Relaxed structures: Ta2Co5NiAl4

In Ta2Co5NiAl4, every Ta atom was replaced by Ti, Nb or Mo. Each began in the structure of Ta2Co5NiAl4, and the atoms and the lattice relaxed within its symmetry.

Ta2Co5NiAl4 (I4/mmm), relaxed in OFR2 (VASP):
{"group": "I4/mmm", "cell": {"a": 3.933, "c": 18.74}, "sites": [["Al", "8g", 0, 0.5, 0.0788], ["Co", "2a", 0, 0, 0], ["Co", "4e", 0, 0, 0.1541], ["Co", "4e", 0, 0, 0.3448], ["Ni", "2b", 0, 0, 0.5], ["Ta", "4d", 0, 0.5, 0.25]]}

Ta2Co5NiAl4 (I4/mmm), relaxed in r2SCAN+rVV10 (our DFT code):
{"group": "I4/mmm", "cell": {"a": 3.933, "c": 18.754}, "sites": [["Al", "8g", 0, 0.5, 0.0787], ["Co", "2a", 0, 0, 0], ["Co", "4e", 0, 0, 0.1537], ["Co", "4e", 0, 0, 0.3453], ["Ni", "2b", 0, 0, 0.5], ["Ta", "4d", 0, 0.5, 0.25]]}

Ta2Co5NiAl4 (I4/mmm), relaxed in HSE12s (our DFT code):
{"group": "I4/mmm", "cell": {"a": 3.92, "c": 18.707}, "sites": [["Al", "8g", 0, 0.5, 0.0802], ["Co", "2a", 0, 0, 0], ["Co", "4e", 0, 0, 0.152], ["Co", "4e", 0, 0, 0.347], ["Ni", "2b", 0, 0, 0.5], ["Ta", "4d", 0, 0.5, 0.25]]}

Ti2Co5NiAl4 (I4/mmm), relaxed in PBEsol (our DFT code):
{"group": "I4/mmm", "cell": {"a": 4.109, "c": 16.829}, "sites": [["Al", "8g", 0, 0.5, 0.0819], ["Co", "2a", 0, 0, 0], ["Co", "4e", 0, 0, 0.1659], ["Co", "4e", 0, 0, 0.3325], ["Ni", "2b", 0, 0, 0.5], ["Ti", "4d", 0, 0.5, 0.25]]}

Ti2Co5NiAl4 (I4/mmm), relaxed in OFR2 (VASP):
{"group": "I4/mmm", "cell": {"a": 4.106, "c": 16.808}, "sites": [["Al", "8g", 0, 0.5, 0.0816], ["Co", "2a", 0, 0, 0], ["Co", "4e", 0, 0, 0.1655], ["Co", "4e", 0, 0, 0.3327], ["Ni", "2b", 0, 0, 0.5], ["Ti", "4d", 0, 0.5, 0.25]]}

Ti2Co5NiAl4 (I4/mmm), relaxed in r2SCAN+rVV10 (our DFT code):
{"group": "I4/mmm", "cell": {"a": 4.107, "c": 16.855}, "sites": [["Al", "8g", 0, 0.5, 0.0815], ["Co", "2a", 0, 0, 0], ["Co", "4e", 0, 0, 0.1655], ["Co", "4e", 0, 0, 0.3326], ["Ni", "2b", 0, 0, 0.5], ["Ti", "4d", 0, 0.5, 0.25]]}

Ti2Co5NiAl4 (I4/mmm), relaxed in HSE06 (our DFT code):
{"group": "I4/mmm", "cell": {"a": 4.114, "c": 16.732}, "sites": [["Al", "8g", 0, 0.5, 0.0814], ["Co", "2a", 0, 0, 0], ["Co", "4e", 0, 0, 0.166], ["Co", "4e", 0, 0, 0.332], ["Ni", "2b", 0, 0, 0.5], ["Ti", "4d", 0, 0.5, 0.25]]}

Ti2Co5NiAl4 (I4/mmm), relaxed in HSE12s (our DFT code):
{"group": "I4/mmm", "cell": {"a": 4.045, "c": 17.251}, "sites": [["Al", "8g", 0, 0.5, 0.0822], ["Co", "2a", 0, 0, 0], ["Co", "4e", 0, 0, 0.1635], ["Co", "4e", 0, 0, 0.3277], ["Ni", "2b", 0, 0, 0.5], ["Ti", "4d", 0, 0.5, 0.25]]}

Nb2Co5NiAl4 (I4/mmm), relaxed in PBEsol (our DFT code):
{"group": "I4/mmm", "cell": {"a": 3.924, "c": 18.863}, "sites": [["Al", "8g", 0, 0.5, 0.0792], ["Co", "2a", 0, 0, 0], ["Co", "4e", 0, 0, 0.1538], ["Co", "4e", 0, 0, 0.3452], ["Nb", "4d", 0, 0.5, 0.25], ["Ni", "2b", 0, 0, 0.5]]}

Nb2Co5NiAl4 (I4/mmm), relaxed in OFR2 (VASP):
{"group": "I4/mmm", "cell": {"a": 3.917, "c": 18.868}, "sites": [["Al", "8g", 0, 0.5, 0.0791], ["Co", "2a", 0, 0, 0], ["Co", "4e", 0, 0, 0.1535], ["Co", "4e", 0, 0, 0.3456], ["Nb", "4d", 0, 0.5, 0.25], ["Ni", "2b", 0, 0, 0.5]]}

Nb2Co5NiAl4 (I4/mmm), relaxed in r2SCAN+rVV10 (our DFT code):
{"group": "I4/mmm", "cell": {"a": 3.923, "c": 18.871}, "sites": [["Al", "8g", 0, 0.5, 0.0789], ["Co", "2a", 0, 0, 0], ["Co", "4e", 0, 0, 0.1529], ["Co", "4e", 0, 0, 0.3464], ["Nb", "4d", 0, 0.5, 0.25], ["Ni", "2b", 0, 0, 0.5]]}

Nb2Co5NiAl4 (I4/mmm), relaxed in HSE06 (our DFT code):
{"group": "I4/mmm", "cell": {"a": 3.91, "c": 18.891}, "sites": [["Al", "8g", 0, 0.5, 0.08], ["Co", "2a", 0, 0, 0], ["Co", "4e", 0, 0, 0.1519], ["Co", "4e", 0, 0, 0.3474], ["Nb", "4d", 0, 0.5, 0.25], ["Ni", "2b", 0, 0, 0.5]]}

Nb2Co5NiAl4 (I4/mmm), relaxed in HSE12s (our DFT code):
{"group": "I4/mmm", "cell": {"a": 3.91, "c": 18.754}, "sites": [["Al", "8g", 0, 0.5, 0.0802], ["Co", "2a", 0, 0, 0], ["Co", "4e", 0, 0, 0.1515], ["Co", "4e", 0, 0, 0.3479], ["Nb", "4d", 0, 0.5, 0.25], ["Ni", "2b", 0, 0, 0.5]]}

Mo2Co5NiAl4 (I4/mmm), relaxed in OFR2 (VASP):
{"group": "I4/mmm", "cell": {"a": 3.851, "c": 18.906}, "sites": [["Al", "8g", 0, 0.5, 0.0796], ["Co", "2a", 0, 0, 0], ["Co", "4e", 0, 0, 0.1565], ["Co", "4e", 0, 0, 0.3413], ["Mo", "4d", 0, 0.5, 0.25], ["Ni", "2b", 0, 0, 0.5]]}

Mo2Co5NiAl4 (I4/mmm), relaxed in r2SCAN+rVV10 (our DFT code):
{"group": "I4/mmm", "cell": {"a": 3.857, "c": 18.864}, "sites": [["Al", "8g", 0, 0.5, 0.0794], ["Co", "2a", 0, 0, 0], ["Co", "4e", 0, 0, 0.1558], ["Co", "4e", 0, 0, 0.342], ["Mo", "4d", 0, 0.5, 0.25], ["Ni", "2b", 0, 0, 0.5]]}

Mo2Co5NiAl4 (I4/mmm), relaxed in HSE06 (our DFT code):
{"group": "I4/mmm", "cell": {"a": 3.84, "c": 18.883}, "sites": [["Al", "8g", 0, 0.5, 0.0799], ["Co", "2a", 0, 0, 0], ["Co", "4e", 0, 0, 0.154], ["Co", "4e", 0, 0, 0.3426], ["Mo", "4d", 0, 0.5, 0.25], ["Ni", "2b", 0, 0, 0.5]]}

Mo2Co5NiAl4 (I4/mmm), relaxed in HSE12s (our DFT code):
{"group": "I4/mmm", "cell": {"a": 3.833, "c": 18.787}, "sites": [["Al", "8g", 0, 0.5, 0.08], ["Co", "2a", 0, 0, 0], ["Co", "4e", 0, 0, 0.1534], ["Co", "4e", 0, 0, 0.3435], ["Mo", "4d", 0, 0.5, 0.25], ["Ni", "2b", 0, 0, 0.5]]}
